Relaxed structures from a DFT study of interstitial H in ZnInGaO4 (R3m)

They can include metastable forms and reference structures, such as a clean host or a free molecule. Learned potentials proposed many of the starting structures, and made any amorphous part.

A periodic cell (Ga9HIn9O36Zn9, charge +1), relaxed in r2SCAN:
64
Lattice="-4.966 -8.6013 0 4.966 -8.6013 0 -1.6553 -4.7785 8.5883" pbc="T T T"
Zn -1.667 -14.323 0.034
Zn -4.949 -8.619 0.01
Zn 1.641 -8.596 0.034
Zn -3.297 -5.892 0.033
Zn 0.002 -5.732 0.002
Zn -1.539 -2.817 0.018
O 1.642 -12.424 0.164
O -0.019 -15.322 0.567
O -1.679 -12.41 0.57
O -3.302 -9.562 0.572
O -0.022 -9.54 0.573
O 3.323 -9.537 0.566
O -1.623 -6.722 0.581
O 1.645 -6.684 0.569
O 0.035 -3.831 0.577
O 1.665 -14.254 2.391
O 0.081 -11.513 2.413
O 3.239 -11.52 2.393
Ga 0.003 -15.273 2.522
O -1.652 -14.328 2.498
Ga -1.644 -12.419 2.539
O -3.307 -11.476 2.542
Ga -3.295 -9.566 2.524
Ga 0.005 -9.567 2.542
Ga 3.296 -9.571 2.522
O -1.645 -8.601 2.547
O 1.654 -8.604 2.501
Ga -1.647 -6.688 2.546
Ga 1.656 -6.687 2.527
Ga 0 -3.826 2.543
O -0.001 -17.203 2.573
O 0 -5.73 2.553
Ga 1.658 -12.429 2.783
O -1.678 -18.221 4.458
O -3.297 -15.296 4.474
O 0.042 -15.235 4.457
O -5.01 -12.386 4.485
O -1.609 -12.404 4.48
O -3.291 -9.568 4.469
O 0.009 -9.606 4.481
O -1.704 -6.665 4.483
O 1.661 -12.427 4.622
In 0 -17.197 5.38
In -1.651 -14.326 5.54
In -3.307 -11.46 5.535
In -1.657 -8.604 5.532
In 1.653 -8.607 5.54
In -0.003 -5.729 5.511
In 1.654 -14.35 5.667
In -0.013 -11.46 5.659
In 3.323 -11.455 5.668
O -1.632 -16.258 6.571
O -3.319 -13.37 6.587
O -4.949 -10.465 6.632
O -1.676 -10.497 6.631
O -3.333 -7.679 6.619
O -0.009 -7.638 6.586
O -1.627 -4.791 6.647
O -0.024 -13.392 6.659
O 1.656 -10.482 6.659
H 0.004 -17.275 7.779
Zn -1.781 -16.17 8.562
Zn -3.313 -13.386 8.553
Zn 0 -7.641 8.552

A periodic cell (Ga9HIn9O36Zn9, charge -1), relaxed in r2SCAN:
64
Lattice="-4.966 -8.6013 0 4.966 -8.6013 0 -1.6553 -4.7785 8.5883" pbc="T T T"
Zn 1.62 -8.619 0.05
Zn -1.66 -14.299 0.053
Zn 1.63 -14.343 0.062
Zn 3.303 -11.441 0.063
Zn -4.939 -8.618 0.055
Zn 0.013 -5.744 0.079
O -1.654 -12.368 0.538
O -3.262 -9.589 0.53
O -0.047 -9.589 0.538
O -0.027 -15.302 0.58
O 1.649 -12.421 0.584
O 3.304 -9.527 0.581
O -1.664 -6.695 0.592
O 1.675 -6.705 0.588
O -0.003 -3.816 0.592
O 0.165 -17.296 2.487
O 1.622 -14.352 2.523
O -1.657 -14.159 2.506
Ga -1.65 -12.353 2.547
O -3.311 -11.474 2.547
O 0.009 -11.475 2.542
O 3.308 -11.428 2.522
Ga -3.242 -9.598 2.545
Ga -0.062 -9.6 2.548
O 1.496 -8.69 2.511
O -1.652 -8.6 2.546
O 0.029 -5.751 2.53
Ga -0.11 -15.36 2.56
Ga 1.663 -12.428 2.562
Ga 3.314 -9.422 2.561
Ga 1.766 -6.756 2.56
Ga -1.66 -6.683 2.563
Ga -0.01 -3.822 2.563
H -1.641 -16.252 2.756
O -1.645 -18.171 4.515
O -3.312 -15.29 4.508
O 0.015 -15.294 4.514
O -4.975 -12.419 4.511
O -1.648 -12.379 4.537
O 1.661 -12.427 4.519
O -3.279 -9.577 4.541
O -0.038 -9.589 4.538
O -1.663 -6.686 4.511
In -1.652 -14.326 5.542
In 1.648 -8.609 5.54
In 0.012 -17.208 5.567
In 1.651 -14.336 5.59
In -3.306 -11.462 5.603
In -0.004 -11.468 5.621
In 3.308 -11.465 5.593
In -1.661 -8.609 5.604
In 0.002 -5.736 5.56
O -1.654 -16.249 6.598
O -3.313 -13.377 6.615
O -0.004 -7.646 6.613
O -1.65 -4.782 6.648
O -0.01 -13.388 6.652
O -4.971 -10.511 6.662
O -1.659 -10.511 6.698
O 1.656 -10.5 6.653
O -3.314 -7.641 6.663
Zn -1.649 -16.253 8.557
Zn -3.309 -13.372 8.577
Zn -0.009 -7.656 8.575

A periodic cell (Ga9HIn9O36Zn9, atomic moments summing to 0.7 μB), relaxed in r2SCAN:
64
Lattice="-4.966 -8.6013 0 4.966 -8.6013 0 -1.6553 -4.7785 8.5883" pbc="T T T"
Zn -1.654 -14.328 0.018
Zn 0.004 -11.473 0.001
Zn -4.957 -8.609 0.021
Zn -1.654 -8.598 0.002
Zn 1.649 -8.609 0.017
Zn -3.309 -5.738 0.017
Zn 0 -5.737 0.011
Zn -1.653 -2.87 0.017
Zn 1.651 -2.874 0.002
O -0.001 -15.295 0.569
O -1.655 -12.409 0.559
O 1.655 -12.426 0.574
O -3.295 -9.569 0.56
O -0.014 -9.568 0.559
O 3.311 -9.558 0.569
O -1.654 -6.693 0.578
O 1.656 -6.692 0.566
O 0.001 -3.827 0.578
O 0.033 -17.222 2.489
Ga -0.006 -15.297 2.538
O -1.654 -14.302 2.487
O 1.654 -14.336 2.522
Ga -1.654 -12.41 2.535
Ga 1.655 -12.424 2.549
O -3.31 -11.47 2.533
O 0.001 -11.469 2.527
O 3.31 -11.467 2.522
Ga -3.296 -9.566 2.534
Ga -0.011 -9.566 2.535
Ga 3.313 -9.549 2.538
O -1.653 -8.602 2.532
O 1.627 -8.62 2.488
Ga -1.656 -6.689 2.549
Ga 1.662 -6.694 2.533
O 0.003 -5.736 2.529
Ga -0.002 -3.823 2.549
H -1.653 -16.249 3.642
O -1.655 -18.18 4.5
O -3.326 -15.283 4.497
O 0.018 -15.281 4.5
O -4.973 -12.423 4.499
O -1.653 -12.425 4.495
O 1.656 -12.425 4.5
O -3.313 -9.556 4.495
O 0.001 -9.559 4.495
O -1.661 -6.685 4.499
In 0.004 -17.205 5.576
In -1.657 -14.327 5.573
In 1.657 -14.33 5.579
In -3.313 -11.466 5.558
In -0.002 -11.467 5.567
In 3.306 -11.473 5.58
In -1.658 -8.601 5.559
In 1.646 -8.604 5.573
In -0.008 -5.731 5.568
O -1.658 -16.245 6.617
O -3.316 -13.373 6.622
O -0.005 -13.376 6.633
O -4.968 -10.512 6.633
O -1.66 -10.51 6.628
O 1.65 -10.509 6.634
O -3.312 -7.644 6.633
O -0.008 -7.644 6.623
O -1.657 -4.777 6.637

A periodic cell (Ga9HIn9O36Zn9, charge +1), relaxed in r2SCAN:
64
Lattice="-4.966 -8.6013 0 4.966 -8.6013 0 -1.6553 -4.7785 8.5883" pbc="T T T"
Zn -1.704 -8.674 0.004
Zn 4.928 -8.574 0.005
O -0.037 -3.703 0.396
O -0.033 -15.278 0.573
O -1.67 -12.423 0.571
O 1.613 -12.417 0.556
O -0.02 -9.553 0.57
O -3.361 -9.536 0.58
O 3.294 -9.538 0.584
O -1.758 -6.759 0.566
O 1.714 -6.76 0.575
O -3.377 -11.494 2.447
O -0.019 -5.734 2.368
O -0.022 -17.198 2.534
Ga -0.027 -15.284 2.534
O -1.683 -14.322 2.542
O 1.634 -14.33 2.511
Ga -1.686 -12.416 2.547
Ga 1.635 -12.423 2.53
O -0.024 -11.472 2.52
O 3.328 -11.499 2.452
Ga -3.349 -9.564 2.549
Ga -0.021 -9.567 2.548
O -1.681 -8.616 2.542
Ga -1.696 -6.7 2.54
Ga 3.3 -9.568 2.55
O 1.635 -8.618 2.554
Ga 1.652 -6.705 2.554
Ga -0.025 -3.858 2.583
O -1.676 -18.181 4.486
O -3.365 -15.271 4.484
O -0.025 -15.283 4.481
O -4.989 -12.45 4.501
O -1.7 -12.378 4.499
O 1.647 -12.406 4.473
O -3.328 -9.585 4.493
O -0.041 -9.562 4.501
O -1.654 -6.661 4.469
In -0.031 -17.199 5.543
In -1.684 -14.323 5.53
In 1.627 -14.319 5.529
In -1.684 -8.581 5.507
In 1.628 -8.6 5.54
In -3.345 -11.458 5.591
In -0.018 -11.456 5.553
In 3.282 -11.467 5.577
In -0.028 -5.731 5.603
O -1.69 -16.233 6.601
O -3.324 -13.371 6.634
O -0.037 -13.363 6.605
O -4.995 -10.504 6.623
O 1.622 -10.501 6.616
O -3.338 -7.634 6.591
O -0.031 -7.649 6.617
O -1.695 -4.776 6.628
O -1.682 -10.47 6.713
H -1.685 -9.066 8.195
Zn 1.51 -16.159 8.55
Zn -0.051 -19.099 8.586
Zn -4.884 -16.167 8.574
Zn -1.689 -16.245 8.57
Zn 0 -13.445 8.563
Zn -1.675 -11.044 8.581
Zn 1.65 -10.493 8.572

A periodic cell (Ga25HIn25O100Zn25, charge +1), relaxed in r2SCAN:
176
Lattice="-8.2766 -4.7785 8.5883 0 9.557 8.5883 -8.2766 4.7785 -8.5883" pbc="T T T"
Ga -9.935 3.818 -6.074
Ga -6.614 3.818 -6.074
Ga -8.275 6.695 -6.075
O -8.274 4.777 -6.048
O -9.951 3.803 -4.124
O -6.6 3.809 -4.123
O -8.271 6.719 -4.126
In -8.277 4.781 -3.19
In -13.241 1.907 -3.037
In -9.931 1.904 -3.025
In -6.621 1.905 -3.038
In -3.307 1.907 -3.037
In -11.591 4.779 -3.042
In -4.959 4.78 -3.043
In -9.935 7.649 -3.042
In -6.614 7.65 -3.028
In -8.274 10.512 -3.038
O -11.584 2.869 -1.975
O -8.274 2.891 -1.983
O -4.968 2.868 -1.98
O -9.917 5.725 -2
O -6.635 5.722 -1.995
O -8.277 8.597 -1.975
H -8.265 4.714 -0.815
Zn -8.276 2.69 0.001
Zn -11.6 2.862 -0.01
Zn -4.952 2.86 -0.018
Zn -10.061 5.81 -0.025
Zn -6.49 5.81 -0.015
Zn -8.277 8.614 -0.01
O -8.278 4.774 0.154
O -13.242 1.907 0.558
O -9.955 1.882 0.561
O -6.594 1.883 0.561
O -3.308 1.909 0.558
O -11.611 4.775 0.56
O -4.938 4.771 0.558
O -9.94 7.668 0.561
O -6.61 7.672 0.56
O -8.273 10.513 0.558
O -8.275 2.95 2.398
O -9.853 5.688 2.409
O -6.697 5.688 2.399
Ga -11.587 -0.955 2.532
Ga -8.273 -0.953 2.535
Ga -4.962 -0.955 2.533
O -13.24 0.001 2.513
O -9.928 0.007 2.521
O -6.618 0.008 2.524
O -3.308 0.001 2.512
Ga -13.242 1.909 2.526
Ga -9.931 1.917 2.531
Ga -6.618 1.917 2.532
Ga -3.308 1.91 2.525
O -14.892 2.864 2.503
O -11.582 2.868 2.513
O -4.968 2.868 2.518
O -1.656 2.864 2.51
Ga -14.892 4.774 2.533
Ga -11.576 4.773 2.53
Ga -4.973 4.773 2.529
Ga -1.656 4.774 2.532
O -13.229 5.727 2.524
O -3.319 5.726 2.523
Ga -13.235 7.641 2.535
Ga -9.921 7.638 2.531
Ga -6.628 7.639 2.53
Ga -3.313 7.64 2.535
O -11.574 8.592 2.525
O -8.275 8.596 2.515
O -4.973 8.591 2.521
Ga -11.58 10.509 2.534
Ga -8.274 10.513 2.527
Ga -4.968 10.509 2.532
O -9.927 11.464 2.504
O -6.622 11.465 2.513
Ga -8.275 4.774 2.779
O -11.584 -0.956 4.48
O -8.275 -0.956 4.482
O -4.966 -0.956 4.481
O -13.236 1.917 4.478
O -9.891 1.938 4.474
O -6.66 1.937 4.475
O -3.317 1.914 4.477
O -14.893 4.773 4.481
O -11.541 4.797 4.476
O -5.01 4.798 4.474
O -1.657 4.779 4.48
O -13.238 7.642 4.482
O -9.925 7.595 4.476
O -6.625 7.594 4.474
O -3.311 7.642 4.482
O -11.579 10.511 4.483
O -8.279 10.507 4.481
O -4.967 10.508 4.481
O -8.273 4.773 4.621
In -9.93 -0.004 5.544
In -6.62 -0.004 5.545
In -11.581 2.868 5.541
In -4.969 2.868 5.54
In -13.243 5.732 5.542
In -3.309 5.733 5.545
In -11.586 8.602 5.542
In -8.275 8.594 5.54
In -4.963 8.6 5.544
In -8.275 -2.871 5.555
In -14.896 8.599 5.554
In -1.654 8.6 5.555
In -8.274 2.846 5.66
In -9.944 5.74 5.656
In -6.604 5.74 5.658
O -9.932 -1.913 6.612
O -6.618 -1.913 6.613
O -8.276 0.928 6.634
O -11.576 0.96 6.605
O -4.973 0.96 6.606
O -13.228 3.827 6.61
O -3.319 3.826 6.606
O -14.895 6.687 6.611
O -11.607 6.7 6.632
O -4.943 6.701 6.634
O -1.654 6.687 6.613
O -9.929 9.541 6.61
O -6.621 9.544 6.606
O -13.239 9.554 6.611
O -3.311 9.555 6.612
O -9.95 3.809 6.655
O -6.599 3.808 6.657
O -8.275 6.711 6.655
Zn -9.931 -1.916 8.578
Zn -6.62 -1.915 8.58
Zn -8.274 0.941 8.605
Zn -11.557 0.956 8.575
Zn -4.991 0.959 8.576
Zn -13.221 3.843 8.581
Zn -9.936 3.816 8.625
Zn -6.613 3.817 8.626
Zn -3.326 3.842 8.576
Zn -14.898 6.689 8.576
Zn -11.595 6.691 8.603
Zn -8.274 6.694 8.624
Zn -4.953 6.691 8.605
Zn -1.652 6.69 8.58
Zn -9.942 9.521 8.581
Zn -6.604 9.523 8.575
Zn -13.243 9.556 8.576
Zn -3.306 9.557 8.578
O -8.276 -2.874 9.142
O -14.9 8.602 9.144
O -1.649 8.603 9.144
O -9.929 -0.008 9.155
O -6.619 -0.006 9.154
O -11.595 2.857 9.158
O -8.275 2.857 9.154
O -4.953 2.859 9.158
O -13.247 5.737 9.155
O -9.936 5.735 9.153
O -6.613 5.736 9.154
O -3.304 5.734 9.155
O -11.595 8.599 9.155
O -8.272 8.611 9.158
O -4.955 8.599 9.156
O -8.273 0.948 11.103
Ga -8.274 2.861 11.124
O -9.932 3.818 11.097
O -6.615 3.818 11.097
Ga -9.932 5.733 11.123
Ga -6.616 5.733 11.124
O -11.589 6.689 11.103
O -8.274 6.691 11.097
O -4.958 6.688 11.104
O -8.275 2.866 13.07
O -9.93 5.731 13.069
O -6.62 5.732 13.069
O -8.274 4.775 15.198
Zn -8.275 4.777 17.161

A periodic cell (Ga9HIn9O36Zn9, charge +1), relaxed in r2SCAN:
64
Lattice="-4.966 -8.6013 0 4.966 -8.6013 0 -1.6553 -4.7785 8.5883" pbc="T T T"
Zn 1.636 -14.342 0.002
Zn -0.053 -11.553 0.016
Zn -3.333 -11.437 0.015
Zn -1.696 -8.587 0.001
O 1.644 -6.505 0.489
O -0.008 -15.291 0.586
O -1.7 -12.413 0.593
O 1.645 -12.421 0.577
O -0.088 -9.622 0.572
O 3.367 -9.632 0.578
O -3.33 -9.544 0.584
O -1.68 -6.688 0.572
O 0.004 -3.807 0.6
O 1.644 -8.588 2.397
O -0.018 -17.196 2.532
O -1.688 -14.346 2.508
O 1.644 -14.337 2.533
O -3.321 -11.463 2.547
O -0.01 -11.475 2.53
Ga -3.323 -9.551 2.549
O -1.661 -8.596 2.526
Ga -1.662 -6.688 2.548
O 0.014 -5.75 2.485
Ga -0.015 -15.289 2.56
Ga -1.675 -12.422 2.565
Ga 1.643 -12.429 2.561
O 3.295 -11.476 2.563
Ga -0.019 -9.56 2.556
Ga 3.305 -9.56 2.561
Ga 1.645 -6.702 2.586
Ga -0.005 -3.825 2.567
O -1.695 -18.136 4.495
O -3.33 -15.312 4.509
O -0.022 -15.268 4.51
O -4.976 -12.442 4.501
O -1.655 -12.43 4.507
O 1.623 -12.425 4.512
O -3.324 -9.545 4.497
O 0.01 -9.54 4.487
O -1.653 -6.677 4.49
In 1.655 -14.327 5.547
In 3.298 -11.466 5.544
In -1.669 -8.586 5.542
In -0.018 -17.199 5.554
In -1.683 -14.327 5.56
In -3.332 -11.463 5.555
In -0.015 -11.454 5.555
In 1.638 -8.595 5.599
In -0.018 -5.731 5.59
O -1.659 -16.23 6.644
O -3.324 -13.373 6.628
O -4.99 -10.503 6.623
O -1.674 -10.499 6.61
O 1.643 -10.512 6.623
O -3.337 -7.629 6.624
O -0.024 -7.644 6.639
O -1.679 -4.766 6.628
O -0.015 -13.372 6.693
Zn -0.014 -14.067 8.487
H -0.011 -12.047 8.473
Zn -1.655 -21.966 8.587
Zn -3.204 -19.034 8.565
Zn -1.786 -10.428 8.561
Zn -3.286 -7.731 8.58

A periodic cell (Ga9HIn9O36Zn9, charge +1), relaxed in r2SCAN:
64
Lattice="-4.966 -8.6013 0 4.966 -8.6013 0 -1.6553 -4.7785 8.5883" pbc="T T T"
Zn -0.006 -11.45 0.016
Zn -1.667 -8.622 0.007
Zn 1.641 -8.6 0.034
Zn 0.006 -5.726 0.01
Zn 3.288 -5.746 0.017
Zn 1.642 -2.868 0.005
Zn -3.248 -5.776 0.227
O -1.666 -12.424 0.548
O -0.009 -15.307 0.57
O 1.657 -12.418 0.57
O -3.336 -9.551 0.571
O -0.019 -9.55 0.578
O 3.316 -9.57 0.569
O -1.606 -6.727 0.596
O 1.637 -6.686 0.577
O -0.024 -3.814 0.572
Ga -0.017 -15.286 2.531
O -1.668 -14.338 2.495
O 1.664 -14.348 2.475
Ga -1.652 -12.432 2.517
Ga 1.633 -12.424 2.529
O -3.31 -11.475 2.538
O -0.011 -11.464 2.493
Ga -3.327 -9.567 2.531
Ga 3.297 -9.557 2.522
O 1.64 -8.599 2.519
Ga -0.005 -3.816 2.53
O -0.006 -17.2 2.583
O 3.298 -11.477 2.589
Ga -0.014 -9.561 2.553
O -1.678 -8.616 2.569
Ga -1.642 -6.705 2.578
Ga 1.647 -6.685 2.552
O -0.004 -5.719 2.565
O -1.676 -18.151 4.481
O -3.311 -15.28 4.51
O -0.009 -15.223 4.47
O 1.583 -12.463 4.468
O -4.952 -12.377 4.522
O -1.622 -12.449 4.472
O -3.356 -9.6 4.525
O -0.014 -9.571 4.51
O -1.676 -6.683 4.511
In -0.014 -17.123 5.42
In 3.23 -11.509 5.404
In -3.247 -11.51 5.47
In -1.664 -14.331 5.588
In 1.632 -14.329 5.595
In -0.011 -11.47 5.59
In -1.67 -8.601 5.563
In 1.631 -8.592 5.562
In -0.011 -5.73 5.564
O -1.652 -16.266 6.62
O -3.336 -13.334 6.622
O -1.711 -10.52 6.624
O 1.678 -10.515 6.62
O -3.35 -7.657 6.593
O -0.022 -7.638 6.627
O -1.67 -4.746 6.591
O -0.02 -13.372 6.653
O -0.292 -18.955 6.764
H -1.104 -18.515 7.098
Zn 1.639 -16.251 8.556
Zn 3.298 -13.375 8.556

A periodic cell (Ga9HIn9O36Zn9, charge +1), relaxed in HSE06:
64
Lattice="-4.966 -8.6013 0 4.966 -8.6013 0 -1.6553 -4.7785 8.5883" pbc="T T T"
Zn -1.667 -14.325 0.029
Zn -4.951 -8.616 0.012
Zn 1.642 -8.595 0.029
Zn -3.299 -5.89 0.023
Zn -1.537 -2.81 0.009
O 1.647 -12.425 0.144
O -0.013 -15.317 0.576
O -1.673 -12.411 0.575
O -3.301 -9.562 0.575
O -0.019 -9.548 0.576
O 3.322 -9.54 0.575
O -1.631 -6.718 0.583
O 1.645 -6.684 0.573
O 0.028 -3.826 0.581
O 1.662 -14.25 2.409
O 0.083 -11.516 2.431
O 3.236 -11.518 2.412
Ga -0.001 -15.276 2.528
O -1.653 -14.331 2.508
Ga -1.644 -12.425 2.541
O -3.306 -11.477 2.546
Ga -3.295 -9.566 2.526
Ga 0.009 -9.566 2.542
Ga 3.297 -9.567 2.527
O -1.644 -8.603 2.549
O 1.655 -8.603 2.509
Ga -1.647 -6.687 2.545
Ga 1.654 -6.687 2.531
O 0 -5.731 2.546
Ga -0.001 -3.828 2.543
O 0.003 -17.205 2.57
Ga 1.659 -12.429 2.801
O -1.674 -18.213 4.462
O -3.304 -15.293 4.476
O 0.037 -15.244 4.46
O -5.004 -12.395 4.483
O -1.615 -12.407 4.481
O -3.294 -9.567 4.474
O 0.008 -9.599 4.482
O -1.695 -6.667 4.482
O 1.661 -12.427 4.633
In -0.002 -17.196 5.386
In -1.654 -14.327 5.536
In -3.309 -11.465 5.533
In -1.654 -8.601 5.53
In 1.651 -8.604 5.537
In -0.003 -5.73 5.518
In 1.655 -14.352 5.656
In -0.016 -11.458 5.65
In 3.327 -11.455 5.657
O -1.639 -16.254 6.559
O -3.318 -13.371 6.585
O -0.023 -13.391 6.646
O -4.948 -10.476 6.616
O -1.677 -10.497 6.619
O 1.655 -10.484 6.646
O -3.326 -7.673 6.604
O -0.009 -7.64 6.585
O -1.63 -4.789 6.64
H 0.012 -17.267 7.772
Zn -1.778 -16.175 8.554
Zn -3.311 -13.385 8.559
Zn -1.657 -10.51 8.587
Zn -0.001 -7.643 8.56

A periodic cell (Ga9HIn9O36Zn9, net moment 1 μB), relaxed in HSE06:
64
Lattice="-4.966 -8.6013 0 4.966 -8.6013 0 -1.6553 -4.7785 8.5883" pbc="T T T"
Zn -1.667 -14.326 0.028
Zn -4.95 -8.617 0.009
Zn 1.643 -8.594 0.028
Zn -3.299 -5.894 0.024
Zn -1.536 -2.81 0.008
O 1.647 -12.426 0.144
O -0.015 -15.319 0.574
O -1.675 -12.413 0.573
O -3.301 -9.562 0.576
O -0.018 -9.545 0.574
O 3.323 -9.539 0.572
O -1.627 -6.719 0.58
O 1.645 -6.683 0.571
O 0.03 -3.829 0.578
O 1.661 -14.249 2.401
O 0.081 -11.515 2.424
O 3.234 -11.518 2.404
Ga 0 -15.276 2.529
O -1.654 -14.329 2.502
Ga -1.644 -12.423 2.543
O -3.308 -11.476 2.543
Ga -3.296 -9.565 2.529
Ga 0.007 -9.567 2.544
Ga 3.296 -9.568 2.528
O -1.645 -8.601 2.547
O 1.653 -8.603 2.503
Ga -1.648 -6.687 2.546
Ga 1.654 -6.687 2.532
O -0.001 -5.731 2.543
Ga -0.003 -3.827 2.544
O 0 -17.204 2.571
Ga 1.658 -12.428 2.798
O -1.677 -18.215 4.463
O -3.303 -15.293 4.475
O 0.038 -15.24 4.462
O -5.006 -12.394 4.484
O -1.615 -12.407 4.484
O -3.293 -9.567 4.477
O 0.009 -9.599 4.485
O -1.697 -6.665 4.482
O 1.662 -12.427 4.631
In -0.006 -17.194 5.385
In -1.654 -14.33 5.54
In -3.313 -11.469 5.537
In -1.652 -8.596 5.533
In 1.654 -8.601 5.541
In -0.002 -5.73 5.517
In 1.657 -14.355 5.66
In -0.014 -11.458 5.651
In 3.331 -11.454 5.662
O -1.637 -16.255 6.567
O -3.317 -13.373 6.587
O -0.021 -13.391 6.647
O -4.945 -10.473 6.62
O -1.677 -10.497 6.618
O 1.656 -10.486 6.648
O -3.325 -7.677 6.608
O -0.006 -7.639 6.587
O -1.629 -4.79 6.641
H 0.009 -17.269 7.775
Zn -1.779 -16.174 8.558
Zn -3.312 -13.387 8.558
Zn -1.656 -10.51 8.582
Zn 0 -7.643 8.558

A periodic cell (Ga9HIn9O36Zn9, charge -1), relaxed in HSE06:
64
Lattice="-4.966 -8.6013 0 4.966 -8.6013 0 -1.6553 -4.7785 8.5883" pbc="T T T"
Zn -4.939 -8.618 0.047
Zn 1.628 -8.619 0.049
Zn -1.655 -14.305 0.051
Zn 1.634 -14.343 0.059
Zn 3.305 -11.447 0.06
Zn 0.011 -5.742 0.082
O -1.654 -12.376 0.538
O -3.266 -9.585 0.532
O -0.041 -9.584 0.538
O -0.021 -15.305 0.587
O 1.648 -12.421 0.585
O 3.31 -9.532 0.588
O -1.663 -6.702 0.593
O 1.677 -6.705 0.592
O 0.005 -3.813 0.593
O 0.166 -17.297 2.507
O 1.627 -14.348 2.53
O -1.658 -14.153 2.521
O 0.005 -11.472 2.548
O 3.307 -11.437 2.529
Ga -3.243 -9.597 2.549
O 1.494 -8.691 2.524
O 0.022 -5.747 2.534
Ga -0.108 -15.357 2.559
Ga -1.651 -12.352 2.553
Ga 1.664 -12.429 2.562
O -3.308 -11.47 2.553
Ga -0.061 -9.598 2.553
Ga 3.313 -9.429 2.56
O -1.653 -8.604 2.552
Ga 1.762 -6.752 2.557
Ga -1.662 -6.681 2.561
Ga -0.012 -3.822 2.561
H -1.646 -16.254 2.721
O -1.647 -18.164 4.514
O -3.308 -15.293 4.505
O 0.007 -15.296 4.513
O -4.97 -12.416 4.51
O -1.649 -12.381 4.549
O 1.655 -12.424 4.52
O -0.036 -9.587 4.55
O -1.665 -6.692 4.51
O -3.28 -9.576 4.554
In -1.652 -14.327 5.546
In 1.648 -8.609 5.545
In -0.003 -5.733 5.55
In 0.009 -17.208 5.569
In 1.652 -14.335 5.579
In -3.306 -11.461 5.607
In -0.005 -11.467 5.623
In 3.308 -11.467 5.581
In -1.661 -8.609 5.608
O -1.655 -16.247 6.596
O -3.317 -13.38 6.604
O -0.005 -13.39 6.642
O 1.661 -10.503 6.642
O -0.003 -7.64 6.604
O -1.652 -4.781 6.632
O -4.977 -10.513 6.651
O -1.659 -10.511 6.695
O -3.316 -7.636 6.652
Zn -1.654 -16.249 8.562
Zn -3.31 -13.38 8.574
Zn -0.002 -7.649 8.574

A periodic cell (Ga9HIn9O36Zn9, net moment 1 μB), relaxed in HSE06:
64
Lattice="-4.966 -8.6013 0 4.966 -8.6013 0 -1.6553 -4.7785 8.5883" pbc="T T T"
Zn -1.658 -14.328 0.016
Zn 1.654 -14.336 0.013
Zn 3.309 -11.469 0.013
Zn -4.961 -8.606 0.02
Zn 1.647 -8.605 0.015
Zn -0.003 -5.734 0.006
O -0.003 -15.292 0.573
O -1.657 -12.41 0.563
O 1.65 -12.423 0.575
O -3.299 -9.565 0.565
O -0.014 -9.565 0.564
O 3.309 -9.556 0.574
O -1.656 -6.693 0.577
O 1.652 -6.69 0.573
O 0 -3.823 0.577
O 0.033 -17.222 2.503
Ga -0.005 -15.296 2.536
O -1.654 -14.301 2.5
O 1.654 -14.338 2.528
Ga -1.654 -12.41 2.536
Ga 1.658 -12.426 2.544
O -3.309 -11.47 2.539
O 0.003 -11.471 2.535
O 3.312 -11.467 2.527
Ga -3.296 -9.566 2.536
Ga -0.012 -9.566 2.536
Ga 3.311 -9.551 2.536
O -1.653 -8.602 2.539
O 1.626 -8.62 2.501
Ga -1.655 -6.689 2.543
Ga 1.662 -6.694 2.533
O 0.004 -5.737 2.533
Ga -0.001 -3.825 2.543
H -1.653 -16.249 3.648
O -1.653 -18.18 4.5
O -3.324 -15.284 4.498
O 0.019 -15.284 4.5
O -4.968 -12.423 4.494
O -1.653 -12.426 4.497
O 1.656 -12.425 4.498
O -3.312 -9.557 4.497
O 0.002 -9.56 4.497
O -1.658 -6.69 4.495
In 0.007 -17.208 5.581
In -1.655 -14.327 5.578
In 1.661 -14.332 5.581
In -3.312 -11.467 5.564
In -0.003 -11.468 5.573
In 3.311 -11.476 5.581
In -1.658 -8.603 5.565
In 1.648 -8.607 5.578
In -0.008 -5.729 5.571
O -1.657 -16.246 6.604
O -3.315 -13.375 6.611
O -0.002 -13.378 6.623
O -4.968 -10.513 6.623
O -1.66 -10.51 6.617
O 1.653 -10.512 6.622
O -3.312 -7.644 6.622
O -0.006 -7.644 6.611
O -1.657 -4.778 6.627
Zn -1.656 -16.248 8.586
Zn -3.313 -13.378 8.587
Zn -0.005 -7.648 8.586

A periodic cell (Ga9HIn9O36Zn9, charge +1), relaxed in DD-RSH-CAM:
64
Lattice="-4.966 -8.6013 0 4.966 -8.6013 0 -1.6553 -4.7785 8.5883" pbc="T T T"
Zn -1.666 -14.327 0.031
Zn -4.953 -8.613 0.014
Zn 1.643 -8.596 0.031
Zn -3.301 -5.883 0.025
Zn -0.001 -5.732 0.003
Zn -1.539 -2.809 0.011
O 1.649 -12.425 0.138
O -0.01 -15.315 0.588
O -1.67 -12.41 0.585
O -3.303 -9.561 0.584
O -0.018 -9.551 0.586
O 3.323 -9.543 0.587
O -1.636 -6.716 0.594
O 1.646 -6.685 0.585
O 0.024 -3.824 0.591
O 1.662 -14.248 2.418
O 0.083 -11.516 2.439
O 3.235 -11.519 2.42
Ga -0.001 -15.277 2.532
O -1.653 -14.332 2.506
Ga -1.645 -12.427 2.544
O -3.305 -11.476 2.542
Ga -3.297 -9.565 2.531
Ga 0.009 -9.565 2.545
Ga 3.297 -9.566 2.532
O -1.645 -8.603 2.545
O 1.655 -8.604 2.507
Ga -1.645 -6.687 2.549
Ga 1.654 -6.688 2.537
O 0 -5.732 2.54
Ga 0 -3.83 2.547
O 0.002 -17.205 2.563
Ga 1.659 -12.428 2.809
O -1.673 -18.208 4.462
O -3.305 -15.293 4.477
O 0.033 -15.249 4.46
O -5.002 -12.399 4.484
O -1.616 -12.409 4.48
O -3.296 -9.566 4.474
O 0.009 -9.597 4.481
O -1.691 -6.668 4.482
O 1.659 -12.426 4.632
In -0.001 -17.197 5.383
In -1.654 -14.326 5.53
In -3.307 -11.464 5.525
In -1.655 -8.603 5.522
In 1.65 -8.604 5.53
In -0.002 -5.731 5.517
In 1.654 -14.35 5.643
In -0.016 -11.458 5.641
In 3.325 -11.456 5.645
O -1.641 -16.253 6.548
O -3.317 -13.369 6.577
O -0.022 -13.391 6.634
O -4.952 -10.481 6.603
O -1.674 -10.499 6.61
O 1.655 -10.485 6.634
O -3.322 -7.667 6.593
O -0.01 -7.642 6.576
O -1.633 -4.788 6.629
H 0.015 -17.264 7.783
Zn -1.773 -16.178 8.557
Zn -3.31 -13.384 8.566
Zn 0 -7.645 8.567
